Lu2CaS4 (Fd-3m)

Lu2CaS4 was derived from Lu2CdS4 (Fd-3m) by replacing Cd by Ca.

We optimised the atoms and lattice with plane-wave PBE in VASP, keeping the symmetry. We then ran the hybrid HSE06@PBE (GPAW) on the result. For comparison we relaxed it with the machine-learned potential MACE-MPA-0.

Computing times, on virtual CPUs of a shared server
Method | k-points | One run
PBE (VASP) | 4×4×4 | not given
HSE06@PBE (GPAW) | 3×3×3 | 5.4 min on 6 CPUs
MACE-MPA-0 | n/a | under 1 s on 1 CPU
One run is the wall time to compute the 14-atom cell from scratch, at fixed geometry with those k-points, plus any analysis of its bands, orbitals and charges, which differs between methods.

The formation energy's elemental references include the S8 molecule.

Cubic, Fd-3m (No. 227, origin choice 1), with a = 11.327 Å
S 32e (0.1374, 0.1374, 0.3626)
Ca 8b (0, 0, 1/2)
Lu 16c (0.1250, 0.1250, 0.1250)

Ca has 4 S at 2.70 Å; Lu has 6 S at 2.70 Å.

Band gap (eV): PBE gives 2.68, HSE06@PBE gives 3.71
Formation energy (eV/atom): PBE gives −2.063, MACE-MPA-0 gives −2.069
Volume per atom (Å³): PBE gives 25.95, MACE-MPA-0 gives 25.77
Mean static permittivity: PBE gives 12.6
Bulk modulus (GPa): PBE gives 61, MACE-MPA-0 gives 60
Harmonic-mean electron mass (m_e): PBE gives 0.504
Long-wavelength refractive index: PBE gives 2.23
Shear modulus (GPa): PBE gives 16, MACE-MPA-0 gives 15
Debye temperature from elasticity (K): PBE gives 207, MACE-MPA-0 gives 200
Highest TO phonon at Γ (cm⁻¹): PBE gives 327, MACE-MPA-0 gives 325

In PBE the gap is direct; the valence edge is mainly S p; the conduction edge is mainly Lu d.

At 0 K, PBE finds no imaginary vibration at the zone centre.